Relaxed structures: BaCaTi2O6

Biaxial strain was applied to BaCaTi2O6 in the (110) plane. Positive strain is tensile. The atoms and the rest of the lattice relaxed, so that the only stress is the imposed one.

BaCaTi2O6 (Fm-3m), +1% biaxial strain in the (110) plane, relaxed in PBEsol:
{"group": "Immm", "cell": {"a": 5.495, "b": 5.585, "c": 7.898}, "sites": [["Ba", "2a", 0, 0, 0], ["Ca", "2c", 0, 0, 0.5], ["O", "2b", 0, 0.5, 0.5], ["O", "2d", 0, 0.5, 0], ["O", "8k", 0.25, 0.25, 0.25], ["Ti", "4j", 0, 0.5, 0.2499]]}

BaCaTi2O6 (Fm-3m), +2% biaxial strain in the (110) plane, relaxed in PBEsol:
{"group": "Immm", "cell": {"a": 5.461, "b": 5.64, "c": 7.976}, "sites": [["Ba", "2a", 0, 0, 0], ["Ca", "2c", 0, 0, 0.5], ["O", "2b", 0, 0.5, 0.5], ["O", "2d", 0, 0.5, 0], ["O", "8k", 0.25, 0.25, 0.25], ["Ti", "4j", 0, 0.5, 0.2499]]}

BaCaTi2O6 (Fm-3m), +3% biaxial strain in the (110) plane, relaxed in PBEsol:
{"group": "Immm", "cell": {"a": 5.428, "b": 5.696, "c": 8.055}, "sites": [["Ba", "2a", 0, 0, 0], ["Ca", "2c", 0, 0, 0.5], ["O", "2b", 0, 0.5, 0.5], ["O", "2d", 0, 0.5, 0], ["O", "8k", 0.25, 0.25, 0.25], ["Ti", "4j", 0, 0.5, 0.2498]]}

BaCaTi2O6 (Fm-3m), +3% biaxial strain in the (110) plane, other dimensions held, relaxed in PBEsol:
{"group": "Immm", "cell": {"a": 5.53, "b": 5.696, "c": 8.055}, "sites": [["Ba", "2a", 0, 0, 0], ["Ca", "2c", 0, 0, 0.5], ["O", "2b", 0, 0.5, 0.5], ["O", "2d", 0, 0.5, 0], ["O", "8k", 0.25, 0.25, 0.25], ["Ti", "4j", 0, 0.5, 0.2499]]}
